Relaxed structures: Nb3Rh7

One point defect at a time was put into Nb3Rh7: Nb-on-Rh antisite (site 1 of 4); N interstitial. The perfect cell has 30 atoms. Its lattice was held, and the atoms relaxed.

Nb3Rh7 (P-1), relaxed in r2SCAN:
{"group": "P-1", "cell": {"a": 3.894, "b": 5.491, "c": 7.359, "alpha": 77.4, "beta": 74.66, "gamma": 90.0}, "sites": [["Nb", "1a", 0, 0, 0], ["Nb", "2i", 0.1913, 0.6239, 0.6175], ["Rh", "1c", 0, 0.5, 0], ["Rh", "2i", 0.2026, 0.1188, 0.595], ["Rh", "2i", 0.3986, 0.6883, 0.2031], ["Rh", "2i", 0.4016, 0.1942, 0.1966]]}

Nb3Rh7 (P-1), relaxed in PBEsol:
{"group": "P-1", "cell": {"a": 3.874, "b": 5.458, "c": 7.312, "alpha": 102.44, "beta": 105.36, "gamma": 90.0}, "sites": [["Nb", "1a", 0, 0, 0], ["Nb", "2i", 0.1915, 0.6219, 0.3829], ["Rh", "1c", 0, 0.5, 0], ["Rh", "2i", 0.2022, 0.1166, 0.4042], ["Rh", "2i", 0.3989, 0.6898, 0.7975], ["Rh", "2i", 0.4013, 0.1953, 0.8026]]}

A neutral Nb-on-Rh antisite (site 1 of 4) in Nb3Rh7 (P-1), 30-atom cell, relaxed in r2SCAN:
{"group": "P-1", "cell": {"a": 6.732, "b": 7.359, "c": 9.529, "alpha": 109.99, "beta": 90.15, "gamma": 91.42}, "sites": [["Nb", "1d", 0.5, 0, 0], ["Nb", "1f", 0.5, 0, 0.5], ["Nb", "2i", 0.1472, 0.6184, 0.729], ["Nb", "2i", 0.1527, 0.9991, 0.3273], ["Nb", "2i", 0.1838, 0.3808, 0.9357], ["Nb", "2i", 0.4804, 0.6034, 0.3889], ["Rh", "2i", 0.1551, 0.5951, 0.2233], ["Rh", "2i", 0.1603, 0.7984, 0.0285], ["Rh", "2i", 0.1631, 0.8002, 0.5264], ["Rh", "2i", 0.1709, 0.1968, 0.134], ["Rh", "2i", 0.1714, 0.9994, 0.8318], ["Rh", "2i", 0.1737, 0.2055, 0.6345], ["Rh", "2i", 0.1764, 0.4046, 0.4407], ["Rh", "2i", 0.4877, 0.595, 0.8963], ["Rh", "2i", 0.4902, 0.8019, 0.2002], ["Rh", "2i", 0.4977, 0.7949, 0.6942]]}

A neutral Nb-on-Rh antisite (site 1 of 4) in Nb3Rh7 (P-1), 30-atom cell, relaxed in PBEsol:
{"group": "P-1", "cell": {"a": 6.693, "b": 7.312, "c": 9.477, "alpha": 109.92, "beta": 90.2, "gamma": 91.28}, "sites": [["Nb", "1d", 0.5, 0, 0], ["Nb", "1f", 0.5, 0, 0.5], ["Nb", "2i", 0.1487, 0.6179, 0.7294], ["Nb", "2i", 0.154, 0.9992, 0.3278], ["Nb", "2i", 0.1827, 0.3817, 0.9354], ["Nb", "2i", 0.482, 0.6041, 0.3901], ["Rh", "2i", 0.1567, 0.5958, 0.2247], ["Rh", "2i", 0.161, 0.7985, 0.0291], ["Rh", "2i", 0.1637, 0.7994, 0.5271], ["Rh", "2i", 0.17, 0.1975, 0.1337], ["Rh", "2i", 0.1709, 0.9996, 0.832], ["Rh", "2i", 0.1727, 0.2049, 0.6344], ["Rh", "2i", 0.1755, 0.4035, 0.4398], ["Rh", "2i", 0.4893, 0.5961, 0.8969], ["Rh", "2i", 0.4915, 0.801, 0.2001], ["Rh", "2i", 0.4982, 0.7957, 0.6951]]}

A neutral N interstitial in Nb3Rh7 (P-1), 30-atom cell, relaxed in r2SCAN:
31
Lattice="1.2437 -3.8939 -5.3485 7.0965 1.947 0.0026 -1.2437 -7.7879 5.3485" pbc="T T T"
Rh 3.962 -3.915 -4.683
Rh 2.281 -5.864 -3.672
Nb 5.157 -1.985 -3.285
Rh 7.704 -1.97 -2.653
Rh 7.681 -5.856 -2.649
Nb 3.195 -7.705 -2.011
Nb 3.166 -3.927 -2.001
Rh 6.015 -3.923 -1.631
Rh 6.028 -0.036 -1.624
Rh 1.572 -9.754 -0.998
Rh 1.609 -5.847 -1.036
Rh 1.613 -1.986 -1.022
Rh 4.346 -5.86 -0.594
Rh 4.351 -1.976 -0.601
Rh 4.47 -9.759 -0.424
Nb 7.069 -5.877 0.025
Nb 7.054 -1.955 0.015
Nb 0.005 -0.021 0.011
Rh 2.709 -7.826 0.644
Rh 2.701 -3.902 0.622
Rh 5.444 -7.801 1.09
Rh 5.425 -3.91 1.068
Rh 5.447 -0.036 1.089
Rh 0.922 -5.859 1.539
Rh 1.038 -9.762 1.672
Nb 3.887 -5.858 2.033
Nb 3.907 -1.958 2.023
Rh 6.43 -5.866 2.707
N 2.165 -5.863 3.193
Nb 1.943 -7.907 3.337
Rh 4.789 -3.891 3.721

A neutral N interstitial in Nb3Rh7 (P-1), 30-atom cell, relaxed in PBEsol:
31
Lattice="1.2287 -3.8736 -5.3181 7.0509 1.9368 0.012 -1.2287 -7.7473 5.3181" pbc="T T T"
Rh 3.927 -3.897 -4.662
Rh 2.257 -5.83 -3.658
Nb 5.113 -1.977 -3.251
Rh 7.629 -5.824 -2.625
Rh 7.65 -1.96 -2.628
Nb 3.179 -7.663 -2.008
Nb 3.148 -3.905 -1.996
Rh 5.979 -3.902 -1.606
Rh 5.989 -0.034 -1.603
Rh 1.57 -9.704 -0.998
Rh 1.602 -5.815 -1.028
Rh 1.607 -1.976 -1.019
Rh 4.321 -5.828 -0.575
Rh 4.326 -1.968 -0.58
Rh 4.43 -9.707 -0.421
Nb 7.024 -5.845 0.033
Nb 7.012 -1.945 0.025
Nb 0.002 -0.024 0.011
Rh 2.689 -7.785 0.637
Rh 2.683 -3.88 0.617
Rh 5.404 -7.765 1.093
Rh 5.389 -3.888 1.075
Rh 5.406 -0.032 1.093
Rh 0.927 -5.829 1.538
Rh 1.029 -9.713 1.654
Nb 3.863 -5.829 2.035
Nb 3.881 -1.945 2.029
Rh 6.394 -5.837 2.698
N 2.14 -5.832 3.187
Nb 1.944 -7.869 3.31
Rh 4.768 -3.874 3.714
